Relaxed structures: BiSCl

In BiSCl, one S atom in 8 was replaced by P, As or Sb. All runs used one cell of 24 atoms, in which the atoms and the lattice relaxed.

P substituting for S in BiSCl (Pnma), 1 in 8, spin-polarized, relaxed in PBE+D3(BJ) (VASP):
24
Lattice="0 -8.0209 0 7.8989 4.0104 -0.0125 -0.0153 4.0104 9.4987" pbc="T T T"
S 6.513 -2.988 0.513
S 6.513 0.983 0.513
Bi 1.133 -3.001 1.275
Bi 1.133 0.995 1.275
Cl 3.889 -5.013 1.714
Cl 3.876 -1.003 1.717
Cl 7.766 3.008 3.012
Cl 7.689 -1.003 3.075
Bi 5.092 -3.002 3.437
Bi 5.092 0.996 3.437
S 2.547 -3.013 4.217
S 2.547 1.008 4.217
S 5.313 -1.003 5.27
S 5.31 3.008 5.264
Bi 2.798 -1.003 6.019
Bi 2.797 3.008 6.09
Cl 0.09 -2.974 6.479
Cl 0.09 0.969 6.479
Cl 4.02 1.028 7.75
Cl 4.02 4.987 7.75
Bi 6.791 -1.003 8.234
Bi 6.75 3.008 8.157
P 1.455 3.008 8.946
S 1.377 -1.003 8.993

As substituting for S in BiSCl (Pnma), 1 in 8, spin-polarized, relaxed in PBE+D3(BJ) (VASP):
24
Lattice="0 -8.0254 0 7.863 4.0127 -0.0956 -0.1194 4.0127 9.6684" pbc="T T T"
S 6.423 -2.986 0.421
S 6.423 0.979 0.421
Bi 1.057 -3.032 1.319
Bi 1.057 1.026 1.319
Cl 3.846 -1.003 1.722
Cl 3.84 -5.016 1.751
Cl 7.634 3.01 2.97
Cl 7.557 -1.003 3.08
Bi 5.049 -2.995 3.463
Bi 5.049 0.989 3.463
S 2.493 -2.997 4.229
S 2.493 0.99 4.229
S 5.232 -1.003 5.315
S 5.248 3.01 5.289
Bi 2.728 3.01 6.039
Bi 2.718 -1.003 6.066
Cl 0.055 -2.983 6.662
Cl 0.055 0.976 6.662
Cl 3.929 1.007 7.776
Cl 3.929 5.012 7.776
Bi 6.64 3.01 8.225
Bi 6.667 -1.003 8.354
As 1.527 3.01 9.123
S 1.274 -1.003 9.201

Sb substituting for S in BiSCl (Pnma), 1 in 8, spin-polarized, relaxed in PBE+D3(BJ) (VASP):
24
Lattice="0 -8.0355 0 7.8238 4.0177 -0.171 -0.2136 4.0177 9.9484" pbc="T T T"
S 6.34 -2.982 0.323
S 6.34 0.974 0.323
Bi 0.984 -3.085 1.393
Bi 0.984 1.076 1.393
Cl 3.783 -5.022 1.836
Cl 3.794 -1.004 1.771
Cl 7.511 3.013 2.941
Cl 7.377 -1.004 3.148
Bi 5.003 -2.999 3.553
Bi 5.003 0.99 3.553
S 2.43 -2.991 4.312
S 2.43 0.982 4.312
S 5.142 -1.004 5.404
S 5.205 3.013 5.376
Bi 2.67 3.013 6.067
Bi 2.634 -1.004 6.158
Cl 0.028 -3.009 6.937
Cl 0.028 1 6.937
Cl 3.877 0.97 7.86
Cl 3.877 5.056 7.86
Bi 6.566 3.013 8.402
Bi 6.474 -1.004 8.56
Sb 1.65 3.013 9.39
S 1.192 -1.004 9.519
